Tetragonal HfZrCo2Cu2Zn2 from first principles

This crystal was derived from ZrCoNiZn (F-43m) by replacing 50% of the Zr by Hf in an ordered pattern, then replacing Ni by Cu.

The geometry is from PBEsol (our DFT code, 420 eV cutoff) under symmetry constraints. Single-point runs followed with the hybrid HSE06 (our DFT code) and r2SCAN (VASP). Values from the machine-learned potential SevenNet-l3i5 follow a separate relaxation.

Computing times, on virtual CPUs of a shared AMD EPYC server
Method | k-points | One run
PBEsol (our DFT code) | 9×9×7 | 2 min on 1 CPU
r2SCAN (VASP) | 9×9×7 | not given
TM (VASP) | 9×9×7 | not given
HSE06 (our DFT code) | 7×7×6 | 76 s on 12 CPUs
HISS (our DFT code) | 7×7×6 | 2.2 min on 12 CPUs
SevenNet-l3i5 | n/a | under 1 s on 1 CPU
PBEsol+DMFT (w2dynamics) | 8×8×6 | not given
One run is the wall time to compute the 8-atom cell from scratch, at fixed geometry with those k-points, plus any analysis of its bands, orbitals and charges, which differs between methods. DMFT's k-points and times are for primitive cells, which can have fewer atoms, and one run covers its bands and all the iterations of its loop.

HSE06 tends to make a metal's bands too wide and its moments too large, so a GGA is often nearer to measurement. The density of states is a broadened average over interpolated bands, and can be 20% or more from the value at the Fermi level itself. The spins were started parallel, and another order may lie lower.

The crystal is tetragonal (P-4m2). Its primitive cell in POSCAR format:
HfZrCo2Cu2Zn2
1.0
-3.0176 0 3.0176
3.0176 0 3.0176
0 6.0505 0
Co Cu Zn Hf Zr
2 2 2 1 1
Direct
0 0.5 0.7522
0.5 0 0.2478
0 0.5 0.2473
0.5 0 0.7527
0 0 0.5
0.5 0.5 0
0 0 0
0.5 0.5 0.5

Formation energy (eV/atom): PBEsol gives −0.185, SevenNet-l3i5 gives −0.262
Spin moment per atom (μB): PBEsol gives 0.07, HSE06 gives 0.45, r2SCAN gives 0.39
Volume per atom (Å³): PBEsol gives 13.77, SevenNet-l3i5 gives 14.35
Density of states at E_F (states/eV per atom): PBEsol gives 0.79, HSE06 gives 0.22, r2SCAN gives 0.44

It has no band gap in PBEsol. It has none in HSE06 or HISS either. Dynamical mean-field theory (PBEsol+DMFT in w2dynamics; U = 7.3 eV and J = 0.88 eV on Co d) describes the paramagnet at 600 K. Such results depend on U and J. The paramagnet is a Fermi liquid. It has a mass enhancement of 1.6 and no large unscreened d moment.

At 0 K, SevenNet-l3i5 finds a vibration that is very soft or unstable.